NaLiCu2S2 (Immm)

NaLiCu2S2 was built from LiCuO (Cmme; itself made from Cu2O by substitution) by relaxing it anew from a structure of space group I4/mmm, then replacing 50% of the Li by Na in an ordered pattern, then replacing O by S.

We optimised the atoms and lattice with plane-wave PBEsol, keeping the symmetry. For comparison we relaxed it with the machine-learned potential MACE-MPA-0 and r2SCAN.

Computing times, on virtual CPUs of a shared Intel Xeon (Granite Rapids) server
Method | k-points | One run
PBEsol | 5×5×5 | 89 s on 1 CPU
r2SCAN | 5×5×5 | 1.7 min on 1 CPU
MACE-MPA-0 | n/a | under 1 s on 1 CPU
One run is the wall time to compute the 12-atom cell from scratch, at fixed geometry with those k-points, plus any analysis of its bands, orbitals and charges, which differs between methods.

The formation energy's elemental references include the S8 molecule.

The crystal is orthorhombic (Immm). Its primitive cell in extended XYZ format, in Å:
12
Lattice="-5.1309 4.8981 2.6322 5.1309 -4.8981 2.6322 5.1309 4.8981 -2.6322" pbc="T T T"
Na 5.131 1.864 0
Na 0 3.034 2.632
Li 1.646 4.898 0
Li 3.485 0 2.632
S 0 6.8 0
S 0 2.996 0
S 7.284 0 0
S 2.978 0 0
Cu 1.366 1.369 0
Cu 1.366 8.427 0
Cu 3.764 -3.529 2.632
Cu 3.764 3.529 2.632

At 0 K, PBEsol finds it unstable, with imaginary vibration at the zone centre (down to 26i cm⁻¹).

Property | PBEsol | MACE-MPA-0 | r2SCAN
Band gap (eV) | 1.50 | n/a | 1.92
Formation energy (eV/atom) | −0.613 | −0.662 | −0.754
Volume per atom (Å³) | 22.05 | 23.23 | 22.55
Harmonic-mean electron mass (m_e) | 0.413 | n/a | 0.436
Harmonic-mean hole mass (m_e) | n/a | n/a | 1.16
Highest TO phonon at Γ (cm⁻¹) | 427 | 407 | n/a

In PBEsol the gap is indirect; the valence edge is mainly S p and Cu d.